Monoclinic AuSbO2 from first principles

AuSbO2 was modelled from AuBiO2 (C2/m) by replacing Bi by Sb.

Method
Structure relaxed by PBEsol in the program VASP. Also run on that structure: the hybrid HSE06 (VASP) and r2SCAN (VASP). Relaxed separately: the machine-learned potential SevenNet-l3i5.

Computing times, on virtual CPUs of a shared Intel Xeon server
Method | k-points | One run
PBEsol (VASP) | 10×10×6 | 4.8 min on 2 CPUs
r2SCAN (VASP) | 10×10×6 | 6.1 min on 4 CPUs
MGGAC (VASP) | 10×10×6 | 4.5 min on 4 CPUs
PBE0 (VASP) | 5×5×3 | 12 min on 16 CPUs
HSE06 (VASP) | 6×6×3 | 65 min on 16 CPUs
SevenNet-l3i5 | n/a | under 1 s on 1 CPU
One run is the wall time to compute the 8-atom cell from scratch, at fixed geometry with those k-points, plus any analysis of its bands, orbitals and charges, which differs between methods. Semilocal runs correct the energies, forces and stresses of PBE0 (VASP) for a coarse k-mesh, and a single run's time leaves them out.

Spin-orbit coupling is left out of the properties listed below, though the crystal holds Sb.

Properties
Property | Method and value
Band gap (eV) | PBEsol gives 1.39, HSE06 gives 2.43, r2SCAN gives 1.82
Formation energy (eV/atom) | PBEsol gives −0.775, SevenNet-l3i5 gives −0.715
Volume per atom (Å³) | PBEsol gives 16.85, SevenNet-l3i5 gives 17.88
Bulk modulus (GPa) | SevenNet-l3i5 gives 35
Harmonic-mean electron mass (m_e) | PBEsol gives 0.658, r2SCAN gives 0.713
Harmonic-mean hole mass (m_e) | PBEsol gives 1.74, r2SCAN gives 1.70

In PBEsol the gap is indirect; the valence edge is mainly Au d and O p. In GPAW, PBEsol gives a formation energy of −0.705 eV/atom and a harmonic-mean hole mass of 1.89 m_e. MGGAC in the program VASP disagrees on the harmonic-mean hole mass, giving 2.57 m_e. Local-orbital LDA in the program SIESTA disagrees on the harmonic-mean electron mass, giving 1.039 m_e.

Stability
At 0 K, SevenNet-l3i5 finds it unstable, with imaginary vibration in a supercell of 64 atoms (down to 29i cm⁻¹).

Structure
Monoclinic, C2/m (No. 12), with a = 11.987 Å, b = 3.337 Å, c = 6.803 Å, β = 97.8°
O 4i (0.1500, 0, 0.173), 4i (0.3313, 0, 0.485)
Au 2a (0, 0, 0), 2d (0, 1/2, 1/2)
Sb 4i (0.2472, 0, 0.731)

Sb has 5 O at 2.07 to 2.33 Å.